Relaxed structures: TiNbSiGe

One point defect at a time was put into TiNbSiGe: Ti vacancy; Ge vacancy; H interstitial. The perfect cell has 32 atoms. Its lattice was held, and the atoms relaxed.

TiNbSiGe (Cm), relaxed in r2SCAN:
{"group": "Cm", "cell": {"a": 8.847, "b": 3.61, "c": 4.633, "beta": 121.56}, "sites": [["Ge", "2a", 0.255, 0.5, 0.3058], ["Nb", "2a", 0.492, 0.5, 0.042], ["Si", "2a", 0.2449, 0, 0.7972], ["Ti", "2a", 0.0082, 0.5, 0.558]]}

A neutral Ti vacancy in TiNbSiGe (Cm), 32-atom cell, relaxed in r2SCAN:
31
Lattice="-4.6326 -7.2208 -0.0062 -4.6326 7.2208 -0.0062 4.6404 0 -7.5326" pbc="T T T"
Nb -0.12 -3.601 -7.414
Nb 4.513 0 -7.391
Nb -0.12 3.601 -7.414
Ge -2.516 -3.616 -5.686
Ge -2.469 0 -5.674
Ge 1.912 0 -5.671
Ge -2.516 3.616 -5.686
Si -0.465 -5.417 -5.596
Si -0.304 -1.659 -5.605
Si -0.304 1.659 -5.605
Si -0.465 5.417 -5.596
Ti -0.12 -3.569 -3.897
Ti -0.12 3.569 -3.897
Ti -4.727 0 -3.822
Nb -2.518 -5.44 -3.689
Nb -2.382 -1.825 -3.69
Nb -2.382 1.825 -3.69
Nb -2.518 5.44 -3.689
Ge -4.907 -1.88 -1.971
Ge -4.907 1.88 -1.971
Si -2.791 -3.617 -1.866
Ge -0.241 -1.769 -1.9
Si -7.536 0 -1.862
Si -2.623 0 -1.879
Ge -0.241 1.769 -1.9
Si -2.791 3.617 -1.866
Ti -7.064 -1.808 -0.077
Ti -2.423 -1.795 -0.093
Nb -4.773 0 -0.069
Ti -7.064 1.808 -0.077
Ti -2.423 1.795 -0.093

A neutral Ti vacancy in TiNbSiGe (Cm), 32-atom cell, relaxed in PBE:
31
Lattice="-4.6579 -7.2345 -0.0064 -4.6579 7.2345 -0.0064 4.6655 0 -7.5773" pbc="T T T"
Nb -0.207 -3.613 -7.503
Nb 4.454 0 -7.46
Nb -0.207 3.613 -7.503
Ge -2.559 -3.62 -5.718
Ge -2.487 0 -5.716
Ge 2.004 0 -5.713
Ge -2.559 3.62 -5.718
Si -0.263 -5.411 -5.622
Si -0.247 -1.674 -5.641
Si -0.247 1.674 -5.641
Si -0.263 5.411 -5.622
Ti -0.217 -3.558 -3.876
Ti -0.217 3.558 -3.876
Ti -4.869 0 -3.832
Nb -2.595 -5.434 -3.731
Nb -2.499 -1.809 -3.731
Nb -2.499 1.809 -3.731
Nb -2.595 5.434 -3.731
Ge -4.907 -1.875 -1.978
Ge -4.907 1.875 -1.978
Si -2.609 -3.619 -1.872
Ge -0.24 -1.722 -1.943
Si -7.331 0 -1.862
Si -2.514 0 -1.864
Ge -0.24 1.722 -1.943
Si -2.609 3.619 -1.872
Ti -7.207 -1.812 -0.063
Ti -2.53 -1.809 -0.063
Nb -4.875 0 -0.064
Ti -7.207 1.812 -0.063
Ti -2.53 1.809 -0.063

A neutral Ge vacancy in TiNbSiGe (Cm), 32-atom cell, relaxed in r2SCAN:
31
Lattice="-4.6326 -7.2208 -0.0062 -4.6326 7.2208 -0.0062 4.6404 0 -7.5326" pbc="T T T"
Nb -0.228 -3.61 -7.526
Nb -0.228 3.61 -7.526
Nb -0.183 0 -7.402
Nb 4.358 0 -7.397
Ge -2.546 -3.59 -5.695
Ge -2.547 0 -5.694
Ge -2.546 3.59 -5.695
Si -0.481 -5.374 -5.623
Si 0.021 -1.847 -5.622
Si 0.021 1.847 -5.622
Si -0.481 5.374 -5.623
Ti -4.904 0 -3.919
Ti -0.19 0 -3.911
Ti -0.23 -3.611 -3.775
Ti -0.23 3.611 -3.775
Nb -2.547 -5.396 -3.72
Nb -2.546 -1.784 -3.736
Nb -2.546 1.784 -3.736
Nb -2.547 5.396 -3.72
Si -2.546 -3.615 -1.862
Ge -4.846 -1.749 -1.923
Ge -0.251 -1.75 -1.917
Si -7.18 0 -1.899
Ge -4.846 1.749 -1.923
Ge -0.251 1.75 -1.917
Si -2.546 3.615 -1.862
Si -2.55 0 -1.816
Ti -7.186 -1.783 -0.053
Ti -7.186 1.783 -0.053
Ti -2.552 -1.817 -0.037
Ti -2.552 1.817 -0.037

A neutral Ge vacancy in TiNbSiGe (Cm), 32-atom cell, relaxed in PBE:
31
Lattice="-4.6579 -7.2345 -0.0064 -4.6579 7.2345 -0.0064 4.6655 0 -7.5773" pbc="T T T"
Nb -0.229 -3.617 -7.58
Nb -0.229 3.617 -7.58
Nb -0.173 0 -7.438
Nb 4.373 0 -7.431
Si -0.444 -5.374 -5.656
Ge -2.56 -3.578 -5.73
Si -0.019 -1.86 -5.655
Ge -2.56 0 -5.728
Si -0.019 1.86 -5.655
Ge -2.56 3.578 -5.73
Si -0.444 5.374 -5.656
Ti -4.942 0 -3.953
Ti -0.18 0 -3.946
Nb -2.562 -5.405 -3.759
Ti -0.232 -3.618 -3.787
Ti -0.232 3.618 -3.787
Nb -2.562 5.405 -3.759
Nb -2.561 -1.781 -3.748
Nb -2.561 1.781 -3.748
Si -2.565 -3.617 -1.872
Ge -4.877 -1.741 -1.936
Ge -0.25 -1.742 -1.93
Si -7.219 0 -1.93
Ge -4.877 1.741 -1.936
Ge -0.25 1.742 -1.93
Si -2.565 3.617 -1.872
Si -2.562 0 -1.814
Ti -7.223 -1.78 -0.068
Ti -7.223 1.78 -0.068
Ti -2.565 -1.813 -0.013
Ti -2.565 1.813 -0.013

A neutral H interstitial in TiNbSiGe (Cm), 32-atom cell, relaxed in r2SCAN:
33
Lattice="-4.6326 -7.2208 -0.0062 -4.6326 7.2208 -0.0062 4.6404 0 -7.5326" pbc="T T T"
Nb 4.316 0 -7.455
Nb -0.305 -3.611 -7.432
Nb -0.3 0 -7.449
Nb -0.305 3.611 -7.432
Ge -2.531 -3.609 -5.691
Ge -2.526 0 -5.693
Ge 2.117 0 -5.681
Ge -2.531 3.609 -5.691
Si -4.655 -1.789 -5.627
Si -0.019 -1.795 -5.618
Si -4.655 1.789 -5.627
Si -0.019 1.795 -5.618
Ti -0.333 -3.619 -3.892
Ti -4.958 0 -3.867
Ti -0.344 0 -3.855
Ti -0.333 3.619 -3.892
Nb -2.636 -5.416 -3.677
Nb -2.629 -1.808 -3.674
Nb -2.629 1.808 -3.674
Nb -2.636 5.416 -3.677
Ge -0.238 -1.884 -1.93
Ge -4.901 -1.835 -1.926
Si -6.941 0 -1.859
H -0.312 0 -1.873
Ge -4.901 1.835 -1.926
Ge -0.238 1.884 -1.93
Si -2.438 -3.612 -1.846
Si -2.812 0 -1.846
Si -2.438 3.612 -1.846
Ti -7.283 -1.803 -0.105
Ti -2.629 -1.808 -0.097
Ti -7.283 1.803 -0.105
Ti -2.629 1.808 -0.097

A neutral H interstitial in TiNbSiGe (Cm), 32-atom cell, relaxed in PBE:
33
Lattice="-4.6579 -7.2345 -0.0064 -4.6579 7.2345 -0.0064 4.6655 0 -7.5773" pbc="T T T"
Nb -0.262 -3.617 -7.481
Nb -0.26 0 -7.515
Nb 4.395 0 -7.512
Nb -0.262 3.617 -7.481
Ge -2.562 -3.618 -5.727
Ge -2.56 0 -5.728
Ge 2.108 0 -5.72
Ge -2.562 3.618 -5.727
Si -0.183 -5.449 -5.647
Si -0.185 -1.792 -5.648
Si -0.185 1.792 -5.648
Si -0.183 5.449 -5.647
Ti -0.273 -3.629 -3.91
Ti -4.928 0 -3.863
Ti -0.276 0 -3.861
Ti -0.273 3.629 -3.91
Nb -2.607 -5.426 -3.719
Nb -2.589 -1.809 -3.718
Nb -2.589 1.809 -3.718
Nb -2.607 5.426 -3.719
Si -2.547 -3.617 -1.858
Ge -0.24 -1.904 -1.943
Ge -4.909 -1.845 -1.938
Si -7.023 0 -1.869
Si -2.793 0 -1.862
H -0.275 0 -1.883
Ge -4.909 1.845 -1.938
Ge -0.24 1.904 -1.943
Si -2.547 3.617 -1.858
Ti -7.273 -1.808 -0.088
Ti -2.586 -1.808 -0.081
Ti -7.273 1.808 -0.088
Ti -2.586 1.808 -0.081
